Relaxed structures: BaIn2Te4

In BaIn2Te4, every Ba atom was replaced by Ca or Pb. Each began in the structure of BaIn2Te4, and the atoms and the lattice relaxed within its symmetry.

BaIn2Te4 (I422), relaxed in HSE06 (VASP):
{"group": "I422", "cell": {"a": 8.663, "c": 7.142}, "sites": [["Ba", "2a", 0, 0, 0], ["In", "4c", 0, 0.5, 0], ["Te", "8j", 0.1773, 0.3227, 0.25]]}

BaIn2Te4 (I422), relaxed in PBEsol (VASP):
{"group": "I422", "cell": {"a": 8.471, "c": 7.041}, "sites": [["Ba", "2a", 0, 0, 0], ["In", "4c", 0, 0.5, 0], ["Te", "8j", 0.1836, 0.3164, 0.25]]}

BaIn2Te4 (I422), relaxed in r2SCAN (VASP):
{"group": "I422", "cell": {"a": 8.68, "c": 7.169}, "sites": [["Ba", "2a", 0, 0, 0], ["In", "4c", 0, 0.5, 0], ["Te", "8j", 0.1776, 0.3224, 0.25]]}

PbIn2Te4 (I422), unstable to distortion according to a learned potential, relaxed in PBEsol (VASP):
{"group": "I422", "cell": {"a": 8.12, "c": 7.017}, "sites": [["In", "4c", 0, 0.5, 0], ["Pb", "2a", 0, 0, 0], ["Te", "8j", 0.1922, 0.3078, 0.25]]}

PbIn2Te4 (I422), unstable to distortion according to a learned potential, relaxed in r2SCAN (VASP):
{"group": "I422", "cell": {"a": 8.314, "c": 7.139}, "sites": [["In", "4c", 0, 0.5, 0], ["Pb", "2a", 0, 0, 0], ["Te", "8j", 0.1859, 0.3141, 0.25]]}

PbIn2Te4 (I422), held on the lattice of BaIn2Te4, relaxed in HSE06 (VASP):
{"group": "I422", "cell": {"a": 8.655, "c": 7.141}, "sites": [["In", "4c", 0, 0.5, 0], ["Pb", "2a", 0, 0, 0], ["Te", "8j", 0.179, 0.321, 0.25]]}

PbIn2Te4 (I422), held on the lattice of BaIn2Te4, relaxed in PBEsol (VASP):
{"group": "I422", "cell": {"a": 8.471, "c": 7.041}, "sites": [["In", "4c", 0, 0.5, 0], ["Pb", "2a", 0, 0, 0], ["Te", "8j", 0.1854, 0.3146, 0.25]]}

PbIn2Te4 (I422), held on the lattice of BaIn2Te4, relaxed in r2SCAN (VASP):
{"group": "I422", "cell": {"a": 8.68, "c": 7.168}, "sites": [["In", "4c", 0, 0.5, 0], ["Pb", "2a", 0, 0, 0], ["Te", "8j", 0.1792, 0.3208, 0.25]]}
